Relaxed structures: In6AsSb5

In In6AsSb5, one In atom in 18 (site 3 of 6) was replaced by Ga, Cd or Pb. All runs used one cell of 36 atoms, in which the atoms and the lattice relaxed.

In6AsSb5 (P1), relaxed in r2SCAN:
36
Lattice="2.1066 -4.5818 -8.9313 7.9027 -2.289 8.9311 -10.0079 -6.8689 -0.0025" pbc="T T T"
In -1.691 -6.871 -7.357
In -5.114 -9.161 -5.929
As -3.692 -11.451 -5.586
As -3.693 -6.871 -5.585
In 1.098 -4.581 -4.483
Sb -7.3 -9.16 -4.118
Sb 2.709 -6.871 -4.117
In -2.672 -11.45 -3.102
In -2.672 -6.87 -3.101
Sb -1.056 -9.16 -2.653
Sb -1.057 -4.58 -2.652
In -6.339 -9.159 -1.476
In 3.67 -6.87 -1.474
Sb -4.727 -6.869 -1.116
Sb 5.281 -4.58 -1.115
In -0.046 -9.16 0.006
In 9.963 -6.871 0.008
In -0.046 -4.58 0.007
Sb 1.581 -11.45 0.418
Sb 1.58 -6.87 0.419
Sb 1.58 -2.29 0.42
In -3.797 -6.869 1.574
In 6.211 -4.58 1.575
Sb -2.168 -9.159 1.881
Sb 7.84 -6.87 1.882
Sb -2.169 -4.579 1.881
In 2.788 -6.87 3.003
In 2.788 -2.29 3.004
As 4.209 -4.58 3.347
In -1.008 -9.159 4.446
In -1.009 -4.579 4.447
Sb 0.602 -6.869 4.814
In 5.23 -4.579 5.831
Sb -3.163 -9.158 6.278
In 1.564 -6.868 7.456
Sb 3.175 -4.578 7.816

In6AsSb5 (P1), relaxed in PBEsol:
36
Lattice="2.0988 -4.5636 -8.8664 7.856 -2.2794 8.8618 -9.9533 -6.8409 0.0013" pbc="T T T"
In -1.676 -6.843 -7.299
In -5.082 -9.124 -5.884
As -3.674 -11.405 -5.545
As -3.674 -6.843 -5.543
In 1.097 -4.563 -4.448
Sb -7.259 -9.123 -4.09
Sb 2.694 -6.844 -4.092
In -2.652 -11.404 -3.075
In -2.652 -6.843 -3.074
Sb -1.051 -9.123 -2.635
Sb -1.051 -4.562 -2.634
In -6.3 -9.122 -1.46
In 3.654 -6.842 -1.462
Sb -4.702 -6.841 -1.109
Sb 5.251 -4.562 -1.111
In -0.044 -9.122 0.009
In 9.91 -6.843 0.006
In -0.044 -4.561 0.01
Sb 1.567 -11.403 0.411
Sb 1.567 -6.842 0.412
Sb 1.566 -2.28 0.414
In -3.775 -6.841 1.566
In 6.179 -4.562 1.564
Sb -2.161 -9.122 1.865
Sb 7.793 -6.842 1.863
Sb -2.161 -4.56 1.866
In 2.774 -6.842 2.979
In 2.773 -2.281 2.98
As 4.181 -4.561 3.319
In -1 -9.122 4.417
In -1.001 -4.561 4.418
Sb 0.596 -6.841 4.773
In 5.203 -4.561 5.789
Sb -3.149 -9.121 6.231
In 1.555 -6.84 7.403
Sb 3.153 -4.559 7.754

Ga substituting for In (site 3 of 6) in In6AsSb5 (P1), 1 in 18, relaxed in r2SCAN:
36
Lattice="2.0985 -4.5629 -8.8988 7.8774 -2.2803 8.9001 -9.9746 -6.8413 -0.0032" pbc="T T T"
In -1.694 -6.833 -7.364
In -5.096 -9.124 -5.911
As -3.68 -11.406 -5.562
As -3.673 -6.845 -5.571
In 1.104 -4.574 -4.421
Sb -7.27 -9.121 -4.091
Sb 2.736 -6.844 -3.968
In -2.7 -11.425 -3.072
In -2.666 -6.843 -3.088
Sb -1.075 -9.14 -2.637
Sb -1.077 -4.546 -2.627
Ga 3.66 -6.844 -1.474
In -6.315 -9.143 -1.447
Sb 5.18 -9.019 -1.132
Sb -4.714 -6.834 -1.108
Sb 5.183 -4.673 -1.118
In -0.012 -9.104 -0.009
In 9.926 -6.843 0.015
In -0.015 -4.581 0.001
Sb 1.683 -6.842 0.318
Sb 1.583 -11.405 0.406
Sb 1.571 -2.279 0.447
In -3.774 -6.832 1.575
In 6.189 -4.582 1.55
Sb -2.154 -9.127 1.843
Sb 7.831 -6.853 1.906
Sb -2.14 -4.546 1.871
In 2.795 -6.842 2.949
In 2.764 -2.281 3.034
As 4.201 -4.558 3.333
In -1.014 -9.13 4.415
In -1.005 -4.541 4.452
Sb 0.601 -6.842 4.75
In 5.179 -4.54 5.824
Sb -3.149 -9.121 6.257
In 1.557 -6.819 7.397

Ga substituting for In (site 3 of 6) in In6AsSb5 (P1), 1 in 18, relaxed in PBEsol:
36
Lattice="2.0873 -4.5394 -8.8457 7.8346 -2.2686 8.8468 -9.9213 -6.807 -0.0026" pbc="T T T"
In -1.684 -6.799 -7.32
In -5.069 -9.077 -5.876
As -3.664 -11.348 -5.53
As -3.655 -6.811 -5.538
In 1.101 -4.55 -4.394
Sb -7.23 -9.074 -4.066
Sb 2.721 -6.809 -3.947
In -2.686 -11.366 -3.052
In -2.649 -6.808 -3.069
Sb -1.069 -9.094 -2.622
Sb -1.071 -4.522 -2.613
Ga 3.641 -6.809 -1.464
In -6.279 -9.096 -1.434
Sb 5.153 -8.976 -1.126
Sb -4.687 -6.799 -1.101
Sb 5.156 -4.647 -1.112
In -0.012 -9.057 -0.008
In 9.87 -6.807 0.014
In -0.015 -4.559 0.001
Sb 1.67 -6.808 0.318
Sb 1.571 -11.348 0.404
Sb 1.559 -2.267 0.444
In 6.157 -4.558 1.541
In -3.753 -6.797 1.568
Sb -2.144 -9.081 1.831
Sb 7.787 -6.818 1.895
Sb -2.129 -4.523 1.86
In 2.78 -6.807 2.932
In 2.748 -2.27 3.014
As 4.176 -4.534 3.312
In -1.007 -9.084 4.388
In -0.998 -4.518 4.426
Sb 0.597 -6.808 4.722
In 5.152 -4.517 5.791
Sb -3.133 -9.075 6.218
In 1.549 -6.786 7.354

Cd substituting for In (site 3 of 6) in In6AsSb5 (P1), 1 in 18, relaxed in r2SCAN:
36
Lattice="2.1015 -4.5691 -8.9134 7.8916 -2.2823 8.9149 -9.9907 -6.8481 -0.005" pbc="T T T"
In -1.693 -6.858 -7.368
In -5.105 -9.132 -5.919
As -3.692 -11.422 -5.571
As -3.689 -6.844 -5.58
In 1.113 -4.599 -4.496
Sb -7.293 -9.14 -4.117
Sb 2.724 -6.851 -4.083
In -2.677 -11.4 -3.077
In -2.659 -6.85 -3.099
Sb -1.031 -4.572 -2.65
Sb -1.032 -9.128 -2.643
In -6.308 -9.15 -1.484
Cd 3.654 -6.851 -1.468
Sb 5.267 -9.108 -1.119
Sb -4.716 -6.85 -1.118
Sb 5.262 -4.591 -1.12
In -0.044 -9.103 0.026
In 9.941 -6.854 0.007
In -0.045 -4.592 0.021
Sb 1.575 -11.41 0.414
Sb 1.6 -6.847 0.404
Sb 1.581 -2.289 0.398
In 6.188 -4.557 1.549
In -3.792 -6.852 1.573
Sb -2.168 -9.135 1.892
Sb 7.813 -6.845 1.871
Sb -2.173 -4.568 1.883
In 2.757 -6.846 2.988
In 2.756 -2.291 2.996
As 4.2 -4.57 3.341
In -0.984 -4.539 4.431
In -1 -9.127 4.451
Sb 0.6 -6.841 4.826
In 5.21 -4.587 5.834
Sb -3.165 -9.133 6.262
In 1.583 -6.829 7.456

Cd substituting for In (site 3 of 6) in In6AsSb5 (P1), 1 in 18, relaxed in PBEsol:
36
Lattice="2.0875 -4.5649 -8.8795 7.8563 -2.2784 8.8842 -9.916 -6.8031 -0.0229" pbc="T T T"
In -1.678 -6.834 -7.347
In -5.054 -9.092 -5.909
As -3.661 -11.379 -5.564
As -3.659 -6.814 -5.566
In 1.11 -4.59 -4.482
Sb -7.235 -9.096 -4.119
Sb 2.713 -6.834 -4.058
In -2.646 -11.364 -3.089
In -2.634 -6.819 -3.099
Sb -1.021 -9.093 -2.64
Sb -1.019 -4.553 -2.643
In -6.261 -9.104 -1.495
Cd 3.642 -6.842 -1.47
Sb 5.244 -9.073 -1.116
Sb -4.677 -6.815 -1.126
Sb 5.227 -4.586 -1.11
In -0.014 -9.074 0.004
In 9.893 -6.845 0.009
In -0.034 -4.575 0.011
Sb 1.588 -11.367 0.409
Sb 1.612 -6.814 0.4
Sb 1.57 -2.281 0.402
In 6.163 -4.55 1.541
In -3.757 -6.821 1.55
Sb -2.127 -9.084 1.867
Sb 7.78 -6.827 1.865
Sb -2.151 -4.542 1.866
In 2.769 -6.823 2.971
In 2.75 -2.291 2.981
As 4.19 -4.55 3.334
In -0.971 -9.091 4.419
In -0.97 -4.524 4.403
Sb 0.614 -6.807 4.8
In 5.194 -4.574 5.814
Sb -3.123 -9.081 6.228
In 1.592 -6.799 7.42

Pb substituting for In (site 3 of 6) in In6AsSb5 (P1), 1 in 18, relaxed in r2SCAN:
36
Lattice="2.1149 -4.6137 -8.9436 7.9175 -2.3147 8.9445 -10.0207 -6.9114 0.0011" pbc="T T T"
In -1.676 -6.917 -7.334
In -5.108 -9.225 -5.933
As -3.699 -6.921 -5.586
In 1.091 -4.586 -4.489
Sb 2.68 -6.917 -4.225
Sb -7.311 -9.214 -4.135
In -2.636 -11.538 -3.124
In -2.676 -6.919 -3.097
Sb -1.061 -9.219 -2.655
Sb -1.062 -4.619 -2.652
In -6.358 -9.198 -1.488
Pb 3.683 -6.922 -1.475
Sb -4.739 -6.915 -1.117
Sb 5.343 -4.531 -1.112
In -0.057 -9.258 0.01
In 9.996 -6.928 0.016
In -0.058 -4.582 0.013
Sb 1.588 -11.534 0.428
Sb 1.585 -2.303 0.424
Sb 1.497 -6.919 0.496
In -3.795 -6.918 1.57
In 6.242 -4.623 1.601
Sb -2.178 -9.221 1.89
Sb 7.856 -6.926 1.88
Sb -2.183 -4.614 1.89
In 2.82 -6.929 3.038
In 2.834 -2.308 2.996
As -5.801 -6.91 3.348
As 4.219 -4.619 3.355
In -0.998 -9.226 4.452
In -1.016 -4.641 4.458
Sb 0.606 -6.924 4.818
In 5.275 -4.617 5.827
Sb -3.155 -9.224 6.295
In 1.558 -6.948 7.466
Sb 3.232 -4.696 7.84

Pb substituting for In (site 3 of 6) in In6AsSb5 (P1), 1 in 18, relaxed in PBEsol:
36
Lattice="2.099 -4.5907 -8.8881 7.8754 -2.2958 8.8894 -9.9706 -6.881 -0.0028" pbc="T T T"
In -1.672 -6.88 -7.289
In -5.086 -9.18 -5.898
As -3.687 -6.889 -5.553
In 1.082 -4.562 -4.456
Sb 2.658 -6.884 -4.197
Sb -7.277 -9.172 -4.112
In -2.628 -11.481 -3.108
In -2.667 -6.884 -3.079
Sb -1.065 -9.173 -2.642
Sb -1.065 -4.596 -2.636
In -6.332 -9.154 -1.477
Pb 3.66 -6.885 -1.466
Sb -4.718 -6.883 -1.113
Sb 5.31 -4.511 -1.104
In -0.059 -9.211 0.004
In 9.94 -6.885 0.017
In -0.059 -4.557 0.01
Sb 1.573 -11.475 0.423
Sb 1.571 -2.29 0.428
Sb 1.487 -6.883 0.488
In -3.777 -6.883 1.557
In 6.209 -4.595 1.593
Sb -2.171 -9.173 1.871
Sb 7.813 -6.887 1.87
Sb -2.174 -4.59 1.873
In 2.806 -6.888 3.016
In 2.82 -2.29 2.982
As -5.774 -6.875 3.323
As 4.193 -4.59 3.333
In -0.995 -9.18 4.418
In -1.013 -4.618 4.428
Sb 0.599 -6.89 4.778
In 5.247 -4.582 5.79
Sb -3.139 -9.175 6.253
In 1.545 -6.907 7.414
Sb 3.213 -4.668 7.789
